Computed properties of Ga2Al3NSb4 (R3m)

This crystal was built from Ga2Al3NAs4 (R3m; itself made from AlAs by substitution) by replacing As by Sb.

We optimised the atoms and lattice with plane-wave r2SCAN in VASP, keeping the symmetry. For comparison we relaxed it with PBEsol (VASP) and the machine-learned potential SevenNet-l3i5.

Computing times, on virtual CPUs of a shared AMD EPYC server
Method | k-points | One run
r2SCAN (VASP) | 8×8×8 | 3.8 min on 4 CPUs
PBEsol (VASP) | 8×8×8 | 3 min on 2 CPUs
MN15-L (VASP) | 8×8×8 | 24 min on 6 CPUs
HSE06 (VASP) | 8×8×8 | 85 min on 16 CPUs
SevenNet-l3i5 | n/a | under 1 s on 1 CPU
One run is the wall time to compute the 10-atom cell from scratch, at fixed geometry with those k-points, plus any analysis of its bands, orbitals and charges, which differs between methods. HSE06 (VASP) takes its exact exchange from every second k-point along each axis.

A machine-learned potential finds that this structure, once disturbed, distorts and gains at least 193 meV per atom. The density of states is a broadened average over interpolated bands, and can be 20% or more from the value at the Fermi level itself.

Property | r2SCAN | PBEsol | SevenNet-l3i5
Formation energy (eV/atom) | −0.100 | −0.006 | −0.044
Volume per atom (Å³) | 25.26 | 25.00 | 25.38
Density of states at E_F (states/eV per atom) | 0.10 | 0.16 | n/a

It has no band gap in r2SCAN. It has none in HSE06 either.

At 0 K, SevenNet-l3i5 finds it unstable, with imaginary vibration at the zone centre (down to 310i cm⁻¹).

{"space_group": "R3m (No. 160, hexagonal axes)", "abc_angstrom": [4.152, 4.152, 50.755], "angles": [90, 90, 120], "sites": [["N", "3a", 0, 0, 0.5513], ["Al", "3a", 0, 0, 0.5878], ["Al", "3a", 0, 0, 0.21], ["Al", "3a", 0, 0, 0.4001], ["Ga", "3a", 0, 0, 0.9945], ["Ga", "3a", 0, 0, 0.8053], ["Sb", "3a", 0, 0, 0.9429], ["Sb", "3a", 0, 0, 0.1576], ["Sb", "3a", 0, 0, 0.7532], ["Sb", "3a", 0, 0, 0.3475]]}